Computed properties of GaAl2AsN4 (I-42m)

GaAl2AsN4 was built from GaAl2BN4 (I-42m; itself made from GaAlN2 by substitution) by replacing B by As.

Method
PBEsol: plane-wave DFT (Quantum ESPRESSO), gave the structure
PET-OMat-S: machine-learned potential, relaxed for itself

Computing times, on virtual CPUs of a shared server
Method | k-points | One run
PBEsol (Quantum ESPRESSO) | 13×13×13 | 2.4 min on 8 CPUs
r2SCAN (VASP) | 13×13×13 | not given
PET-OMat-S | n/a | under 1 s on 1 CPU
One run is the wall time to compute the 8-atom cell from scratch, at fixed geometry with those k-points, plus any analysis of its bands, orbitals and charges, which differs between methods.

A machine-learned potential finds that this structure, once disturbed, distorts and gains at least 49 meV per atom. The density of states is a broadened average over interpolated bands, and can be 20% or more from the value at the Fermi level itself.

Structure
The crystal is tetragonal (I-42m). Its primitive cell in fractional coordinates:
a, b, c = 5.585, 5.585, 5.585 Å; α, β, γ = 131.74°, 131.74°, 70.64°
As 0 0 0
N 0.1312 0.5923 0
N 0.4077 0.4077 0.5389
N 0.5923 0.1312 0
N 0.8688 0.8688 0.4611
Al 0.25 0.75 0.5
Al 0.75 0.25 0.5
Ga 0.5 0.5 0

Properties
Formation energy (eV/atom): PBEsol gives −0.527, PET-OMat-S gives −0.485
Volume per atom (Å³): PBEsol gives 11.88, PET-OMat-S gives 12.13
Density of states at E_F (states/eV per atom): PBEsol gives 0.12

It has no band gap in PBEsol.

Stability
At 0 K, PET-OMat-S finds it unstable against strain.